Computed properties of Sr2Na4Se3S (Cm)

Sr2Na4Se3S was derived from SrAg2S2 (P-3m1) by replacing Ag by Na, then replacing 75% of the S by Se in an ordered pattern.

We optimised the atoms and lattice with plane-wave PBEsol in GPAW, keeping the symmetry. We then ran the hybrid HSE06 (VASP) on the result. For comparison we relaxed it with the machine-learned potential SevenNet-0.

Computing times, on virtual CPUs of a shared AMD EPYC server
Method | k-points | One run
PBEsol (GPAW) | 6×6×6 | 4.7 min on 6 CPUs
r2SCAN (VASP) | 6×6×6 | not given
HSE06 (VASP) | 3×3×3 | not given
SevenNet-0 | n/a | under 1 s on 1 CPU
One run is the wall time to compute the 10-atom cell from scratch, at fixed geometry with those k-points, plus any analysis of its bands, orbitals and charges, which differs between methods.

The formation energy's elemental references include the S8 molecule.

The crystal is monoclinic, Cm (No. 8), with a = 16.750 Å, b = 4.540 Å, c = 7.866 Å, β = 118.0°. Its sites are Se 2a (0.3863, 0, 0.719), 2a (0.8852, 0, 0.219), 2a (0.1161, 0, 0.782); S 2a (0.6142, 0, 0.281); Sr 2a (0.0028, 0, 0.007), 2a (0.5021, 0, 0.498); Na 2a (0.1834, 0, 0.509), 2a (0.6845, 0, 0.026), 2a (0.8121, 0, 0.482), 2a (0.3133, 0, 0.977).

Property | Method and value
Band gap (eV) | PBEsol gives 2.43, HSE06 gives 3.51
Formation energy (eV/atom) | PBEsol gives −1.449, SevenNet-0 gives −1.465
Volume per atom (Å³) | PBEsol gives 26.41, SevenNet-0 gives 27.52
Bulk modulus (GPa) | SevenNet-0 gives 30
Harmonic-mean electron mass (m_e) | PBEsol gives 0.229
Harmonic-mean hole mass (m_e) | PBEsol gives 0.69

In PBEsol the gap is direct in this ordered cell; the valence edge is mainly Se p; the conduction edge is mainly Na s and Se s. The hybrid DD-r2SCANH in the program VASP has no result, as it needs a permittivity, and no sound one was reached.

At 0 K, SevenNet-0 finds no imaginary vibration in a supercell of 80 atoms. Its PBEsol energy of mixing from SrNa2S2 and SrNa2Se2 in the P-3m1 structure is +4 meV/atom.